Monoclinic Hf3TiRh4As4 from first principles

Hf3TiRh4As4 was derived from TiRhSi (Pnma) by replacing 75% of the Ti by Hf in an ordered pattern, then replacing Si by As.

Method
We optimised the atoms and lattice with plane-wave r2SCAN in our DFT code, keeping the symmetry. For comparison we relaxed it with PBEsol (our DFT code), the machine-learned potential PET-OMat-S and the hybrid HSE06 (our DFT code).

Computing times, on virtual CPUs of a shared AMD EPYC server
Method | k-points | One run
r2SCAN (our DFT code) | 5×8×4 | 2.8 min on 1 CPU
r2SCAN (VASP) | 5×8×4 | not given
PBEsol (our DFT code) | 5×8×4 | 1.8 min on 1 CPU
v2-sregTM (VASP) | 5×8×4 | not given
r2SCAN+SOC (our DFT code) | 5×8×4 | 2.6 min on 4 CPUs
HSE06 (our DFT code) | 5×8×4 | 2.2 min on 8 CPUs
PET-OMat-S | n/a | under 1 s on 1 CPU
One run is the wall time to compute the 12-atom cell from scratch, at fixed geometry with those k-points, plus any analysis of its bands, orbitals and charges, which differs between methods.

HSE06 tends to make a metal's bands too wide and its moments too large, so a GGA is often nearer to measurement. The density of states is a broadened average over interpolated bands, and can be 20% or more from the value at the Fermi level itself. A review of the runs doubts the density of states, as the average over energy may be far from the value at the Fermi level itself, and can even change the other way.

Properties
Formation energy (eV/atom): r2SCAN gives −1.035, PBEsol gives −1.007, PET-OMat-S gives −0.918, HSE06 gives −1.193
Volume per atom (Å³): r2SCAN gives 15.88, PBEsol gives 15.59, PET-OMat-S gives 16.15, HSE06 gives 15.73
Bulk modulus (GPa): PET-OMat-S gives 179
Density of states within 0.4 eV of E_F (states/eV per atom): r2SCAN gives 0.27, PBEsol gives 0.32

It has no band gap in r2SCAN, and the states at the Fermi level are mainly Rh d and Hf d.

Stability
At 0 K, PET-OMat-S finds no imaginary vibration in a supercell of 48 atoms.

Structure
The crystal is monoclinic (Pm). Its primitive cell in POSCAR format:
Hf3TiRh4As4
1.0
-6.527 0 0.0114
0 3.8786 0
0.013 0 -7.5297
As Ti Hf Rh
4 1 3 4
Direct
0.2493 0.25 0.6146
0.7445 0.75 0.3757
0.2606 0.75 0.1283
0.747 0.25 0.8799
0.4699 0.25 0.3157
0.5303 0.75 0.682
0.0337 0.75 0.8179
0.9715 0.25 0.1875
0.3553 0.25 0.933
0.6421 0.75 0.0629
0.1396 0.75 0.4376
0.856 0.25 0.5649